Crystal record: WVGe2Si2 (P4/mmm)

This crystal was built from WMoGe2Si2 (P4/mmm; itself made from WMoSi4 by substitution) by replacing Mo by V.

How was it computed?
We optimised the atoms and lattice with plane-wave PBEsol, keeping the symmetry.

Computing times, on virtual CPUs of a shared Intel Xeon (Granite Rapids) server
Method | k-points | One run
PBEsol | 11×11×5 | 23 s on 1 CPU
One run is the wall time to compute the 6-atom cell from scratch, at fixed geometry with those k-points, plus any analysis of its bands, orbitals and charges, which differs between methods.

The plasma energy is the unscreened one, from the bands' slopes on the Fermi surface, which was sampled on a fine grid of its own, and not on the k-mesh. It is not the plasmon's energy, which is shifted by transitions between bands. Among metals that have been measured, Drude fits to optical data mostly come within 10% of such values for simple and noble metals. They are up to about 40% lower for transition metals and their compounds, and lower still for strongly correlated ones. The mean over directions is a root mean square, and can be far from the value in any one direction: here the values in the basal plane and along c differ by a factor of up to 1.9. Spin-orbit coupling can matter with W: in tests on metals with 5d elements, it lowered the plasma energy by 5% typically and 17% at most. The resistivity is only the part that phonons cause in a perfect, ordered crystal, by the Boltzmann equation with harmonic phonons and no thermal expansion. In tests, half of 39 compounds measured 1.2 to 2 times PBEsol's, in part from their defects. A third measured more, carbides often several times as much, and a few somewhat less. Spin-orbit coupling is left out, and can matter with W: in tests with Ta, W, Re, Ir and Pt, leaving it out put the resistivity 4 to 36% low. The mean over directions is the inverse of the mean conductivity, and is near a polycrystal's value.

Where are the atoms?
The crystal is tetragonal (P4/mmm). Its primitive cell in extended XYZ format, in Å:
6
Lattice="3.2116 0 0 0 3.2116 0 0 0 7.9974" pbc="T T T"
Si 0 0 5.309
Si 0 0 2.688
Ge 1.606 1.606 1.301
Ge 1.606 1.606 6.696
V 0 0 0
W 1.606 1.606 3.999

What does the calculation predict?
Property | PBEsol
Formation energy (eV/atom) | −0.313
Volume per atom (Å³) | 13.75
Resistivity from phonons at 300 K (mean over directions), in μΩ cm | 19.3
Drude plasma energy (mean over directions), in eV | 3.29

It has no band gap in PBEsol, and the states at the Fermi level are mainly V d and W d.

What is known of its stability?
At 0 K, PBEsol finds no imaginary vibration in a supercell of 108 atoms.